Relaxed structures: WAlO4

The Al and W atoms of WAlO4 were arranged in different patterns on the sites that they share. All patterns used one cell of 24 atoms with 8 of these sites, and the atoms and the lattice relaxed.

WAlO4 (P21/c), relaxed in r2SCAN (VASP):
{"group": "P2_1/c", "cell": {"a": 5.39, "b": 4.528, "c": 5.485, "beta": 114.56}, "sites": [["Al", "2a", 0, 0, 0], ["O", "4e", 0.1528, 0.704, 0.8448], ["O", "4e", 0.3383, 0.1974, 0.1476], ["W", "2d", 0.5, 0, 0.5]]}

WAlO4 (C2/m), relaxed in r2SCAN (VASP):
{"group": "C2/m", "cell": {"a": 5.823, "b": 12.734, "c": 7.153, "beta": 113.73}, "sites": [["Al", "2a", 0, 0, 0], ["Al", "2d", 0, 0.5, 0.5], ["Al", "4f", 0.25, 0.25, 0.5], ["O", "4h", 0, 0.1519, 0.5], ["O", "4h", 0, 0.3497, 0.5], ["O", "4i", 0.1429, 0, 0.3007], ["O", "4i", 0.1515, 0.5, 0.3003], ["O", "8j", 0.103, 0.2527, 0.2062], ["O", "8j", 0.2377, 0.0977, 0.001], ["W", "2b", 0, 0.5, 0], ["W", "2c", 0, 0, 0.5], ["W", "4e", 0.25, 0.25, 0]]}

WAlO4 (C2/m), relaxed in PBEsol (VASP):
{"group": "C2/m", "cell": {"a": 5.811, "b": 12.753, "c": 7.159, "beta": 113.67}, "sites": [["Al", "2a", 0, 0, 0], ["Al", "2d", 0, 0.5, 0.5], ["Al", "4e", 0.25, 0.25, 0], ["O", "4g", 0, 0.1502, 0], ["O", "4g", 0, 0.3481, 0], ["O", "4i", 0.1423, 0.5, 0.7998], ["O", "4i", 0.1522, 0, 0.7998], ["O", "8j", 0.1028, 0.2477, 0.7057], ["O", "8j", 0.24, 0.4021, 0.5013], ["W", "2b", 0, 0.5, 0], ["W", "2c", 0, 0, 0.5], ["W", "4f", 0.25, 0.25, 0.5]]}

WAlO4 (Pmmm), relaxed in r2SCAN (VASP):
{"group": "Pmmm", "cell": {"a": 2.889, "b": 6.472, "c": 6.566}, "sites": [["Al", "1e", 0, 0.5, 0], ["Al", "1h", 0.5, 0.5, 0.5], ["O", "2o", 0.5, 0.2931, 0], ["O", "2p", 0.5, 0.2031, 0.5], ["O", "2q", 0, 0, 0.2103], ["O", "2r", 0, 0.5, 0.3006], ["W", "1b", 0.5, 0, 0], ["W", "1c", 0, 0, 0.5]]}

WAlO4 (Pmmm), relaxed in PBEsol (VASP):
{"group": "Pmmm", "cell": {"a": 2.876, "b": 6.495, "c": 6.572}, "sites": [["Al", "1e", 0, 0.5, 0], ["Al", "1h", 0.5, 0.5, 0.5], ["O", "2o", 0.5, 0.2925, 0], ["O", "2p", 0.5, 0.2032, 0.5], ["O", "2q", 0, 0, 0.2103], ["O", "2r", 0, 0.5, 0.3006], ["W", "1b", 0.5, 0, 0], ["W", "1c", 0, 0, 0.5]]}
